Relaxed structures: RuCu3Zn4

One point defect at a time was put into RuCu3Zn4: Ru vacancy; Cu-on-Ru antisite. The perfect cell has 32 atoms. Its lattice was held, and the atoms relaxed.

RuCu3Zn4 (P4/mmm), relaxed in r2SCAN:
{"group": "P4/mmm", "cell": {"a": 3.928, "c": 6.581}, "sites": [["Cu", "1b", 0, 0, 0.5], ["Cu", "1c", 0.5, 0.5, 0], ["Cu", "1d", 0.5, 0.5, 0.5], ["Ru", "1a", 0, 0, 0], ["Zn", "4i", 0, 0.5, 0.2536]]}

RuCu3Zn4 (P4/mmm), relaxed in PBEsol:
{"group": "P4/mmm", "cell": {"a": 3.876, "c": 6.679}, "sites": [["Cu", "1b", 0, 0, 0.5], ["Cu", "1c", 0.5, 0.5, 0], ["Cu", "1d", 0.5, 0.5, 0.5], ["Ru", "1a", 0, 0, 0], ["Zn", "4i", 0, 0.5, 0.2532]]}

A neutral Ru vacancy in RuCu3Zn4 (P4/mmm), 32-atom cell, relaxed in r2SCAN:
{"group": "I4/mmm", "cell": {"a": 7.857, "c": 13.162}, "sites": [["Cu", "4d", 0, 0.5, 0.25], ["Cu", "4e", 0, 0, 0.2514], ["Cu", "8f", 0.25, 0.25, 0.25], ["Cu", "8h", 0.2482, 0.2482, 0.5], ["Ru", "2b", 0, 0, 0.5], ["Ru", "4c", 0, 0.5, 0], ["Zn", "16n", 0, 0.2433, 0.1234], ["Zn", "16n", 0, 0.2513, 0.3734]]}

A neutral Ru vacancy in RuCu3Zn4 (P4/mmm), 32-atom cell, relaxed in PBEsol:
{"group": "I4/mmm", "cell": {"a": 7.753, "c": 13.358}, "sites": [["Cu", "4d", 0, 0.5, 0.25], ["Cu", "4e", 0, 0, 0.2508], ["Cu", "8f", 0.25, 0.25, 0.25], ["Cu", "8h", 0.2485, 0.2485, 0.5], ["Ru", "2b", 0, 0, 0.5], ["Ru", "4c", 0, 0.5, 0], ["Zn", "16n", 0, 0.2437, 0.1232], ["Zn", "16n", 0, 0.2515, 0.3735]]}

A neutral Cu-on-Ru antisite in RuCu3Zn4 (P4/mmm), 32-atom cell, relaxed in r2SCAN:
{"group": "I4/mmm", "cell": {"a": 7.857, "c": 13.162}, "sites": [["Cu", "2a", 0, 0, 0], ["Cu", "4d", 0, 0.5, 0.25], ["Cu", "4e", 0, 0, 0.2537], ["Cu", "8f", 0.25, 0.25, 0.25], ["Cu", "8h", 0.2475, 0.2475, 0], ["Ru", "2b", 0, 0, 0.5], ["Ru", "4c", 0, 0.5, 0], ["Zn", "16n", 0, 0.2477, 0.1275], ["Zn", "16n", 0, 0.2514, 0.3743]]}

A neutral Cu-on-Ru antisite in RuCu3Zn4 (P4/mmm), 32-atom cell, relaxed in PBEsol:
{"group": "I4/mmm", "cell": {"a": 7.753, "c": 13.358}, "sites": [["Cu", "2a", 0, 0, 0], ["Cu", "4d", 0, 0.5, 0.25], ["Cu", "4e", 0, 0, 0.2534], ["Cu", "8f", 0.25, 0.25, 0.25], ["Cu", "8h", 0.2471, 0.2471, 0], ["Ru", "2b", 0, 0, 0.5], ["Ru", "4c", 0, 0.5, 0], ["Zn", "16n", 0, 0.2479, 0.1273], ["Zn", "16n", 0, 0.2515, 0.3744]]}
